Relaxed structures: ScMnAlS4

One point defect at a time was put into ScMnAlS4: Sc vacancy; Sc-on-Mn antisite. The perfect cell has 28 atoms. Its lattice was held, and the atoms relaxed.

ScMnAlS4 (Imma), spin-polarized, relaxed in r2SCAN:
{"group": "Imma", "cell": {"a": 7.291, "b": 7.367, "c": 10.388}, "sites": [["Al", "4e", 0, 0.25, 0.6323], ["Mn", "4c", 0.25, 0.25, 0.25], ["S", "8h", 0, 0.0064, 0.247], ["S", "8i", 0.2479, 0.25, 0.0005], ["Sc", "4a", 0, 0, 0]]}

ScMnAlS4 (Imma), spin-polarized, relaxed in PBEsol:
{"group": "Imma", "cell": {"a": 7.209, "b": 7.267, "c": 10.262}, "sites": [["Al", "4e", 0, 0.25, 0.6324], ["Mn", "4c", 0.25, 0.25, 0.25], ["S", "8h", 0, 0.0123, 0.2478], ["S", "8i", 0.2479, 0.25, 0.003], ["Sc", "4a", 0, 0, 0]]}

ScMnAlS4 (Imma), spin-polarized, relaxed in r2SCAN+rVV10:
{"group": "Imma", "cell": {"a": 7.263, "b": 7.346, "c": 10.351}, "sites": [["Al", "4e", 0, 0.25, 0.6325], ["Mn", "4c", 0.25, 0.25, 0.25], ["S", "8h", 0, 0.0068, 0.2472], ["S", "8i", 0.248, 0.25, 0.0007], ["Sc", "4a", 0, 0, 0]]}

A neutral Sc vacancy in ScMnAlS4 (Imma), 28-atom cell, spin-polarized, relaxed in r2SCAN:
27
Lattice="-7.2905 0 0 0 7.3668 0 0 0 -10.3879" pbc="T T T"
S -5.486 5.526 -10.278
S -1.805 5.526 -10.278
Al -3.645 1.757 -9.062
S 0 0.075 -7.799
S -3.646 3.677 -7.798
S -0.001 3.837 -7.789
S -3.644 7.272 -7.773
Mn -5.464 5.603 -7.701
Mn -1.826 5.603 -7.701
Al 0 1.947 -6.347
S -5.422 5.549 -5.28
S -1.868 5.549 -5.28
Sc -3.645 3.683 -5.194
S -5.423 1.818 -5.108
S -1.868 1.818 -5.108
Al 0 5.42 -4.04
Mn -5.464 1.764 -2.686
Mn -1.827 1.764 -2.687
S -3.646 0.095 -2.615
S 0.001 3.529 -2.599
S -3.645 3.69 -2.59
S -0.001 7.292 -2.589
Al -3.646 5.609 -1.326
S -5.486 1.841 -0.11
S -1.804 1.841 -0.11
Sc 0 0 0
Sc 0 3.683 0

A neutral Sc vacancy in ScMnAlS4 (Imma), 28-atom cell, spin-polarized, relaxed in PBEsol:
27
Lattice="-7.2093 0 0 0 7.2671 0 0 0 -10.2624" pbc="T T T"
S -5.421 5.452 -10.124
S -1.788 5.452 -10.125
Al -3.604 1.726 -8.951
S 0 0.015 -7.686
S -3.605 3.673 -7.712
S -0.001 3.811 -7.688
S -3.604 7.128 -7.668
Mn -5.398 5.526 -7.611
Mn -1.811 5.526 -7.612
Al 0 1.924 -6.259
S -5.344 5.499 -5.248
S -1.864 5.499 -5.249
Sc -3.605 3.634 -5.131
S -5.345 1.768 -5.014
S -1.865 1.768 -5.014
Al 0 5.343 -4.003
Mn -5.398 1.741 -2.651
Mn -1.811 1.741 -2.651
S -3.606 0.139 -2.595
S 0.001 3.457 -2.574
S -3.604 3.594 -2.551
S 0 7.252 -2.576
Al -3.605 5.541 -1.311
S -5.421 1.815 -0.138
S -1.788 1.815 -0.138
Sc 0 0 0
Sc 0 3.634 0

A neutral Sc vacancy in ScMnAlS4 (Imma), 28-atom cell, spin-polarized, relaxed in r2SCAN+rVV10:
27
Lattice="-7.2632 0 0 0 7.3458 0 0 0 -10.3511" pbc="T T T"
S -5.462 5.511 -10.238
S -1.801 5.511 -10.238
Al -3.631 1.752 -9.026
S 0 0.073 -7.771
S -3.632 3.673 -7.772
S -0.001 3.829 -7.758
Mn -5.441 5.588 -7.672
Mn -1.822 5.588 -7.672
S -3.63 7.256 -7.726
Al 0 1.94 -6.324
S -5.394 5.545 -5.257
S -1.869 5.545 -5.258
Sc -3.632 3.673 -5.176
S -5.394 1.801 -5.094
S -1.869 1.801 -5.094
Al 0 5.405 -4.027
Mn -5.442 1.758 -2.679
Mn -1.822 1.758 -2.679
S -3.633 0.09 -2.625
S -7.262 3.517 -2.593
S -3.631 3.672 -2.579
S -0.001 7.273 -2.581
Al -3.632 5.594 -1.325
S -5.462 1.835 -0.113
S -1.801 1.835 -0.113
Sc 0 0 0
Sc 0 3.673 0

A neutral Sc-on-Mn antisite in ScMnAlS4 (Imma), 28-atom cell, spin-polarized, relaxed in r2SCAN:
{"group": "P2/m", "cell": {"a": 7.291, "b": 7.367, "c": 10.388, "beta": 90.0}, "sites": [["Al", "2m", 0.2474, 0, 0.6173], ["Al", "2n", 0.2531, 0.5, 0.878], ["Mn", "1a", 0, 0, 0], ["Mn", "1f", 0, 0.5, 0.5], ["Mn", "1h", 0.5, 0.5, 0.5], ["S", "2m", 0.0009, 0, 0.2482], ["S", "2m", 0.4983, 0, 0.2493], ["S", "2n", 0.0009, 0.5, 0.2501], ["S", "2n", 0.4946, 0.5, 0.251], ["S", "4o", 0.2496, 0.2452, 0.0028], ["S", "4o", 0.2501, 0.2564, 0.4975], ["Sc", "1d", 0.5, 0, 0], ["Sc", "4o", 0.247, 0.2499, 0.2519]]}

A neutral Sc-on-Mn antisite in ScMnAlS4 (Imma), 28-atom cell, spin-polarized, relaxed in PBEsol:
{"group": "P2/m", "cell": {"a": 7.209, "b": 7.267, "c": 10.262, "beta": 90.0}, "sites": [["Al", "2m", 0.247, 0, 0.6166], ["Al", "2n", 0.2535, 0.5, 0.878], ["Mn", "1a", 0, 0, 0], ["Mn", "1f", 0, 0.5, 0.5], ["Mn", "1h", 0.5, 0.5, 0.5], ["S", "2m", 0.0006, 0, 0.2459], ["S", "2m", 0.4969, 0, 0.2495], ["S", "2n", 0, 0.5, 0.2535], ["S", "2n", 0.4943, 0.5, 0.2538], ["S", "4o", 0.247, 0.2429, 0.0034], ["S", "4o", 0.2497, 0.262, 0.4984], ["Sc", "1d", 0.5, 0, 0], ["Sc", "4o", 0.2464, 0.2505, 0.2528]]}

A neutral Sc-on-Mn antisite in ScMnAlS4 (Imma), 28-atom cell, spin-polarized, relaxed in r2SCAN+rVV10:
{"group": "P2/m", "cell": {"a": 7.263, "b": 7.346, "c": 10.351, "beta": 90.0}, "sites": [["Al", "2m", 0.2472, 0, 0.6172], ["Al", "2n", 0.2529, 0.5, 0.878], ["Mn", "1a", 0, 0, 0], ["Mn", "1f", 0, 0.5, 0.5], ["Mn", "1h", 0.5, 0.5, 0.5], ["S", "2m", 0.0009, 0, 0.248], ["S", "2m", 0.4985, 0, 0.2494], ["S", "2n", 0.0009, 0.5, 0.2505], ["S", "2n", 0.4949, 0.5, 0.2513], ["S", "4o", 0.2493, 0.2452, 0.0028], ["S", "4o", 0.2501, 0.2568, 0.4978], ["Sc", "1d", 0.5, 0, 0], ["Sc", "4o", 0.2472, 0.2499, 0.252]]}
